Relaxed structures: Ga3Al3PAs5

One point defect at a time was put into Ga3Al3PAs5: Al vacancy (site 1 of 3); P-on-Al antisite (site 2 of 3); Ga vacancy (site 2 of 3). The perfect cell has 24 atoms. Its lattice was held, and the atoms relaxed.

A neutral Al vacancy (site 1 of 3) in Ga3Al3PAs5 (P1), 24-atom cell, relaxed in r2SCAN:
23
Lattice="-2.3027 3.9876 6.5105 2.3027 3.9876 -6.5105 -10.3577 -1.9938 0.0015" pbc="T T T"
Ga -7.953 1.99 -6.459
Ga -5.754 1.993 -3.31
Al -2.324 3.98 -3.342
Ga -9.133 0 -3.204
As -3.446 1.997 -2.467
As -6.887 3.997 -2.434
As 0.004 3.99 -2.447
As -6.86 0.017 -2.315
Ga -10.293 1.999 0.026
Al -3.491 1.956 -0.022
Al -6.957 3.993 0.044
Al -3.499 5.987 -0.023
As -4.697 -0.018 0.732
As -1.142 1.985 0.804
P -8.097 2.061 0.831
As -4.611 3.97 0.806
As -1.156 5.989 0.833
P -8.059 5.938 0.85
Ga -8.07 2.021 3.191
Al -4.596 3.985 3.249
Ga -11.486 0.003 3.252
As -5.752 1.981 4.038
As -2.282 3.987 4.097

A neutral Al vacancy (site 1 of 3) in Ga3Al3PAs5 (P1), 24-atom cell, relaxed in PBEsol:
23
Lattice="-2.296 3.9835 6.5009 2.2959 3.9834 -6.5008 -10.343 -1.9916 -0.004" pbc="T T T"
Ga -7.919 1.992 -6.445
P -5.712 2.004 -5.672
Al -2.33 3.975 -3.381
Ga -5.755 1.972 -3.318
Ga -9.161 3.985 -3.257
Ga -9.094 0.002 -3.181
As -3.443 1.997 -2.471
As -0.003 3.985 -2.451
As -6.866 3.991 -2.43
As -6.83 0.018 -2.224
Al -3.503 1.934 -0.023
Ga -10.277 1.997 0.021
Al -3.493 5.998 -0.016
Al -6.966 3.99 0.054
As -4.812 -0.023 0.666
P -8.064 2.012 0.808
As -1.148 1.977 0.8
As -4.603 3.966 0.796
As -1.138 5.992 0.85
Ga -8.064 2.036 3.173
Al -4.582 3.98 3.24
As -5.742 1.975 4.026
As -2.266 3.983 4.098

A neutral P-on-Al antisite (site 2 of 3) in Ga3Al3PAs5 (P1), 24-atom cell, relaxed in r2SCAN:
24
Lattice="-2.3027 3.9876 6.5105 2.3027 3.9876 -6.5105 -10.3577 -1.9938 0.0015" pbc="T T T"
Ga -5.773 1.992 -3.305
Al -2.274 4.007 -3.227
As -3.443 2 -2.496
As -6.893 -0.004 -2.425
As -6.904 3.988 -2.44
As 0.03 3.988 -2.427
Al -6.962 -0.012 0.045
Ga -10.287 2 0.021
P -3.519 2.003 -0.026
Al -6.974 3.992 0.032
Ga -10.3 5.966 0.016
Al -3.438 5.982 -0.01
P -8.042 1.989 0.815
As -1.148 1.992 0.776
As -4.657 4.059 0.848
P -8.069 5.975 0.819
As -1.13 5.975 0.808
As -4.637 -0.054 0.853
Ga -8.066 1.992 3.201
Ga -1.148 1.994 3.235
Ga -11.49 3.985 3.252
Al -4.582 3.978 3.278
As -5.763 1.998 4.062
As -2.28 3.985 4.078

A neutral P-on-Al antisite (site 2 of 3) in Ga3Al3PAs5 (P1), 24-atom cell, relaxed in PBEsol:
24
Lattice="-2.296 3.9835 6.5009 2.2959 3.9834 -6.5008 -10.343 -1.9916 -0.004" pbc="T T T"
P -5.763 1.993 -5.683
Ga -5.761 1.992 -3.301
Al -2.261 4.01 -3.22
As -3.427 1.996 -2.498
As -6.88 -0.002 -2.426
As -6.902 3.983 -2.449
As 0.036 3.981 -2.418
Al -6.949 -0.008 0.043
Ga -10.285 1.999 0.014
P -3.502 2 -0.039
Al -6.975 3.985 0.027
Ga -10.294 5.961 0.013
Al -3.428 5.972 -0.015
As -4.609 -0.038 0.845
P -8.044 1.983 0.812
As -1.185 1.991 0.77
As -4.635 4.031 0.839
As -1.126 5.97 0.811
Ga -8.057 1.99 3.192
Ga -1.159 1.993 3.235
Ga -11.468 3.982 3.245
Al -4.563 3.964 3.275
As -5.76 1.995 4.051
As -2.268 3.986 4.079

A neutral Ga vacancy (site 2 of 3) in Ga3Al3PAs5 (P1), 24-atom cell, spin-polarized, relaxed in r2SCAN:
23
Lattice="-2.3027 3.9876 6.5105 2.3027 3.9876 -6.5105 -10.3577 -1.9938 0.0015" pbc="T T T"
Ga -7.999 2.004 -6.476
Ga -5.787 2.002 -3.316
Ga 1.135 2.006 -3.237
Al -2.247 4.001 -3.241
As -6.996 3.971 -2.486
As -3.453 2.008 -2.448
As 0.084 4.089 -2.44
Al -6.953 -0.004 0.033
Ga -10.295 1.987 0.027
Al -3.423 1.993 0.018
Al -6.988 3.981 0
Al -3.46 5.98 -0.004
As -4.615 0.002 0.819
P -8.051 1.989 0.812
As -4.635 3.982 0.796
P -8.051 5.975 0.807
As -1.133 5.98 0.819
As -1.11 2 0.893
Ga -8.112 1.967 3.194
Al -4.596 3.978 3.256
As -5.78 1.979 4.057
As -2.267 3.934 4.073
As -9.208 3.981 4.069

A neutral Ga vacancy (site 2 of 3) in Ga3Al3PAs5 (P1), 24-atom cell, spin-polarized, relaxed in PBEsol:
23
Lattice="-2.296 3.9835 6.5009 2.2959 3.9834 -6.5008 -10.343 -1.9916 -0.004" pbc="T T T"
Ga -5.792 2.03 -3.3
Ga 1.128 2.004 -3.226
Al -2.21 4.011 -3.238
As -7.143 3.955 -2.526
As 0.151 4.155 -2.458
As -3.429 2.019 -2.443
Ga -10.289 -1.961 0.017
Al -6.946 -0.006 0.035
Ga -10.28 1.97 0.013
Al -3.394 1.994 0.024
Al -6.991 3.975 -0.028
Al -3.446 5.97 -0.004
As -4.6 0.005 0.814
P -8.043 1.984 0.814
As -4.636 3.975 0.785
P -8.042 5.968 0.811
As -1.116 5.975 0.815
As -1.1 2.002 0.978
Ga -8.133 1.927 3.194
Al -4.583 3.966 3.246
As -5.785 1.969 4.045
As -2.213 3.866 4.038
As -9.185 3.976 4.059
